Relaxed structures: Hf2SSe2Te

One point defect at a time was put into Hf2SSe2Te: S vacancy; Se vacancy (site 1 of 2); Se-on-Te antisite. The perfect cell has 24 atoms. Its lattice was held, and the atoms relaxed.

Hf2SSe2Te (P3m1), relaxed in PBE+D3(BJ) (VASP):
{"group": "P3m1", "cell": {"a": 3.705, "c": 12.371}, "sites": [["Hf", "1a", 0, 0, 0.4867], ["Hf", "1a", 0, 0, 0.9971], ["S", "1c", "2/3", "1/3", 0.885], ["Se", "1b", "1/3", "2/3", 0.1273], ["Se", "1c", "2/3", "1/3", 0.3618], ["Te", "1b", "1/3", "2/3", 0.6421]]}

A neutral S vacancy in Hf2SSe2Te (P3m1), 24-atom cell, relaxed in PBE+D3(BJ) (VASP):
{"group": "P3m1", "cell": {"a": 7.41, "c": 12.371}, "sites": [["Hf", "1b", "1/3", "2/3", 0.4896], ["Hf", "1b", "1/3", "2/3", 0.9963], ["Hf", "3d", 0.3334, 0.1667, 0.4865], ["Hf", "3d", 0.3378, 0.1689, 0.9983], ["S", "3d", 0.5008, 0.0017, 0.8843], ["Se", "1a", 0, 0, 0.3615], ["Se", "1c", "2/3", "1/3", 0.1282], ["Se", "3d", 0.0019, 0.5009, 0.3621], ["Se", "3d", 0.1658, 0.3315, 0.1252], ["Te", "1c", "2/3", "1/3", 0.6414], ["Te", "3d", 0.1652, 0.3304, 0.6431]]}

A neutral S vacancy in Hf2SSe2Te (P3m1), 24-atom cell, relaxed in r2SCAN+D3(BJ) (our DFT code):
{"group": "P3m1", "cell": {"a": 7.534, "c": 12.598}, "sites": [["Hf", "1b", "1/3", "2/3", 0.4892], ["Hf", "1b", "1/3", "2/3", 0.9965], ["Hf", "3d", 0.3335, 0.1667, 0.4871], ["Hf", "3d", 0.3366, 0.1683, 0.9994], ["S", "3d", 0.501, 0.002, 0.8898], ["Se", "1a", 0, 0, 0.3675], ["Se", "1c", "2/3", "1/3", 0.1242], ["Se", "3d", 0.0013, 0.5006, 0.368], ["Se", "3d", 0.1663, 0.3326, 0.1202], ["Te", "1c", "2/3", "1/3", 0.6353], ["Te", "3d", 0.1657, 0.3315, 0.6364]]}

A neutral Se vacancy (site 1 of 2) in Hf2SSe2Te (P3m1), 24-atom cell, relaxed in PBE+D3(BJ) (VASP):
{"group": "P3m1", "cell": {"a": 7.41, "c": 12.371}, "sites": [["Hf", "1c", "2/3", "1/3", 0.485], ["Hf", "1c", "2/3", "1/3", 0.9989], ["Hf", "3d", 0.1665, 0.3331, 0.4868], ["Hf", "3d", 0.1686, 0.3372, 0.9948], ["S", "1b", "1/3", "2/3", 0.8852], ["S", "3d", 0.3327, 0.1664, 0.8873], ["Se", "1b", "1/3", "2/3", 0.3622], ["Se", "3d", 0.0025, 0.5012, 0.1281], ["Se", "3d", 0.3317, 0.1658, 0.361], ["Te", "1a", 0, 0, 0.6423], ["Te", "3d", 0.5006, 0.0011, 0.6417]]}

A neutral Se vacancy (site 1 of 2) in Hf2SSe2Te (P3m1), 24-atom cell, relaxed in r2SCAN+D3(BJ) (our DFT code):
{"group": "P3m1", "cell": {"a": 7.534, "c": 12.598}, "sites": [["Hf", "1a", 0, 0, 0.0006], ["Hf", "1a", 0, 0, 0.4851], ["Hf", "3d", 0.0001, 0.5001, 0.4865], ["Hf", "3d", 0.5005, 0.001, 0.9945], ["S", "1c", "2/3", "1/3", 0.8904], ["S", "3d", 0.1659, 0.3317, 0.8928], ["Se", "1c", "2/3", "1/3", 0.3674], ["Se", "3d", 0.1673, 0.3346, 0.3664], ["Se", "3d", 0.3368, 0.1684, 0.1232], ["Te", "1b", "1/3", "2/3", 0.6351], ["Te", "3d", 0.3325, 0.1662, 0.6346]]}

A neutral Se-on-Te antisite in Hf2SSe2Te (P3m1), 24-atom cell, relaxed in PBE+D3(BJ) (VASP):
{"group": "P3m1", "cell": {"a": 7.41, "c": 12.371}, "sites": [["Hf", "1c", "2/3", "1/3", 0.4886], ["Hf", "1c", "2/3", "1/3", 0.9965], ["Hf", "3d", 0.1646, 0.3291, 0.4902], ["Hf", "3d", 0.1665, 0.3331, 0.9965], ["S", "1b", "1/3", "2/3", 0.8849], ["S", "3d", 0.3329, 0.1665, 0.8844], ["Se", "1a", 0, 0, 0.1272], ["Se", "1a", 0, 0, 0.6212], ["Se", "1b", "1/3", "2/3", 0.3659], ["Se", "3d", 0.3345, 0.1673, 0.3633], ["Se", "3d", 0.5, 0, 0.1268], ["Te", "3d", 0.0005, 0.5002, 0.644]]}

A neutral Se-on-Te antisite in Hf2SSe2Te (P3m1), 24-atom cell, relaxed in r2SCAN+D3(BJ) (our DFT code):
{"group": "P3m1", "cell": {"a": 7.534, "c": 12.598}, "sites": [["Hf", "1c", "2/3", "1/3", 0.489], ["Hf", "1c", "2/3", "1/3", 0.9969], ["Hf", "3d", 0.1646, 0.3293, 0.49], ["Hf", "3d", 0.1666, 0.3331, 0.9971], ["S", "1b", "1/3", "2/3", 0.8902], ["S", "3d", 0.3328, 0.1664, 0.8897], ["Se", "1a", 0, 0, 0.1223], ["Se", "1a", 0, 0, 0.6146], ["Se", "1b", "1/3", "2/3", 0.3709], ["Se", "3d", 0.3351, 0.1675, 0.3688], ["Se", "3d", 0.5001, 0.0002, 0.1219], ["Te", "3d", 0.0007, 0.5003, 0.6377]]}
